Relaxed structures: Sc3AuIn2

Films of Sc3AuIn2 were cut with (110) or (101) faces. Each has the bulk's composition, and bare surfaces. Indices refer to the conventional cell of the ordered crystal (P4/mmm). The in-plane lattice was held at the bulk's, and all atoms relaxed.

Sc3AuIn2 (P4/mmm), relaxed in r2SCAN:
{"group": "P4/mmm", "cell": {"a": 3.377, "c": 11.299}, "sites": [["Au", "1d", 0.5, 0.5, 0.5], ["In", "2h", 0.5, 0.5, 0.1757], ["Sc", "1a", 0, 0, 0], ["Sc", "2g", 0, 0, 0.3526]]}

Sc3AuIn2 (P4/mmm), relaxed in PBEsol:
{"group": "P4/mmm", "cell": {"a": 3.342, "c": 11.191}, "sites": [["Au", "1d", 0.5, 0.5, 0.5], ["In", "2h", 0.5, 0.5, 0.1754], ["Sc", "1a", 0, 0, 0], ["Sc", "2g", 0, 0, 0.3517]]}

The (110) surface of Sc3AuIn2 (P4/mmm), 9.4 Å film, relaxed in r2SCAN:
24
Lattice="11.299 0 0 0 4.7753 0 0 0 20.017" pbc="T T F"
In 1.951 0 6.385
In 9.348 0 6.385
Sc 0 2.388 6.402
Sc 3.949 2.388 6.391
Sc 7.35 2.388 6.391
Au 5.649 0 6.638
Au 5.649 2.388 8.634
Sc 3.995 0 8.848
Sc 7.304 0 8.848
In 2.004 2.388 8.788
In 9.295 2.388 8.788
Sc 0 0 8.857
In 2.004 0 11.229
In 9.295 0 11.229
Sc 0 2.388 11.16
Sc 3.995 2.388 11.169
Sc 7.304 2.388 11.169
Au 5.649 0 11.383
Au 5.649 2.388 13.379
Sc 0 0 13.615
Sc 3.949 0 13.626
Sc 7.35 0 13.626
In 1.951 2.388 13.632
In 9.348 2.388 13.632

The (110) surface of Sc3AuIn2 (P4/mmm), 9.4 Å film, relaxed in PBEsol:
24
Lattice="11.2054 0 0 0 4.7242 0 0 0 20.017" pbc="T T F"
In 1.932 0 6.436
In 9.274 0 6.436
Sc 3.922 2.362 6.418
Sc 7.283 2.362 6.418
Sc 0 2.362 6.453
Au 5.603 0 6.673
Au 5.603 2.362 8.658
In 1.989 2.362 8.796
In 9.217 2.362 8.796
Sc 0 0 8.876
Sc 3.949 0 8.859
Sc 7.256 0 8.859
Sc 0 2.362 11.141
In 1.989 0 11.221
In 9.217 0 11.221
Sc 3.949 2.362 11.158
Sc 7.256 2.362 11.158
Au 5.603 0 11.359
Au 5.603 2.362 13.344
Sc 0 0 13.564
Sc 3.922 0 13.599
Sc 7.283 0 13.599
In 1.932 2.362 13.581
In 9.274 2.362 13.581

The (101) surface of Sc3AuIn2 (P4/mmm), 12.7 Å film, relaxed in r2SCAN:
24
Lattice="11.7923 0 0 0 3.3766 0 0 0 24.7526" pbc="T T F"
In 1.065 1.688 6.429
Sc 7.104 0 6.592
Sc 10.674 0 7.521
Au 5.317 1.688 7.773
Sc 3.012 0 8.113
In 8.414 1.688 8.709
In 0.628 1.688 9.578
Sc 6.004 0 9.859
Au 3.706 1.688 10.368
Sc 9.961 0 10.767
Sc 2.066 0 11.874
In 7.562 1.688 11.887
Sc 5.136 0 12.878
In 11.432 1.688 12.866
Sc 9.033 0 13.985
Au 3.496 1.688 14.384
Sc 1.197 0 14.894
In 6.574 1.688 15.175
In 10.581 1.688 16.044
Sc 4.19 0 16.64
Au 1.884 1.688 16.98
Sc 8.32 0 17.232
Sc 0.098 0 18.161
In 6.137 1.688 18.323

The (101) surface of Sc3AuIn2 (P4/mmm), 12.7 Å film, relaxed in PBEsol:
24
Lattice="11.6925 0 0 0 3.3405 0 0 0 24.7526" pbc="T T F"
In 1.065 1.67 6.478
Sc 7.06 0 6.635
Sc 10.594 0 7.581
Au 5.271 1.67 7.811
Sc 2.981 0 8.171
In 8.343 1.67 8.74
In 0.622 1.67 9.619
Sc 5.974 0 9.886
Au 3.687 1.67 10.399
Sc 9.875 0 10.776
Sc 2.044 0 11.891
In 7.505 1.67 11.899
Sc 5.097 0 12.862
In 11.328 1.67 12.854
Sc 8.958 0 13.976
Au 3.454 1.67 14.353
Sc 1.167 0 14.866
In 6.519 1.67 15.134
In 10.49 1.67 16.013
Sc 4.16 0 16.581
Au 1.87 1.67 16.941
Sc 8.24 0 17.171
Sc 0.081 0 18.117
In 6.076 1.67 18.275
